Relaxed structures: ScCu2GaO4

In ScCu2GaO4, every Sc atom was replaced by Al, Y or In. Each began in the structure of ScCu2GaO4, and the atoms and the lattice relaxed within its symmetry.

InCu2GaO4 (P-3m1), relaxed in PBEsol (VASP):
{"group": "P-3m1", "cell": {"a": 3.137, "c": 11.543}, "sites": [["Cu", "2d", "1/3", "2/3", 0.2584], ["Ga", "1b", 0, 0, 0.5], ["In", "1a", 0, 0, 0], ["O", "2d", "1/3", "2/3", 0.0997], ["O", "2d", "1/3", "2/3", 0.4174]]}

YCu2GaO4 (P-3m1), held on the lattice of ScCu2GaO4, relaxed in PBEsol (VASP):
{"group": "P-3m1", "cell": {"a": 3.092, "c": 11.39}, "sites": [["Cu", "2d", "1/3", "2/3", 0.261], ["Ga", "1b", 0, 0, 0.5], ["O", "2d", "1/3", "2/3", 0.1049], ["O", "2d", "1/3", "2/3", 0.4188], ["Y", "1a", 0, 0, 0]]}
